Relaxed structures: PtCu

Biaxial strain was applied to PtCu in the (0001) plane. Positive strain is tensile. Indices refer to the conventional cell of the ordered crystal (R-3m). On the cubic axes of the simpler crystal in which Cu and Pt aren't told apart, (0001) is of the type {111}. The atoms and the rest of the lattice relaxed, so that the only stress is the imposed one.

PtCu (R-3m), -1% biaxial strain in the (0001) plane, relaxed in PBE (GPAW):
{"group": "R-3m", "cell": {"a": 2.708, "c": 13.105}, "sites": [["Cu", "3a", 0, 0, 0], ["Pt", "3b", 0, 0, 0.5]]}

PtCu (R-3m), +1% biaxial strain in the (0001) plane, relaxed in PBE (GPAW):
{"group": "R-3m", "cell": {"a": 2.763, "c": 12.891}, "sites": [["Cu", "3a", 0, 0, 0], ["Pt", "3b", 0, 0, 0.5]]}

PtCu (R-3m), +2% biaxial strain in the (0001) plane, relaxed in PBE (GPAW):
{"group": "R-3m", "cell": {"a": 2.791, "c": 12.779}, "sites": [["Cu", "3a", 0, 0, 0], ["Pt", "3b", 0, 0, 0.5]]}

PtCu (R-3m), +2% biaxial strain in the (0001) plane, other dimensions held, relaxed in PBE (GPAW):
{"group": "R-3m", "cell": {"a": 2.791, "c": 13.001}, "sites": [["Cu", "3a", 0, 0, 0], ["Pt", "3b", 0, 0, 0.5]]}
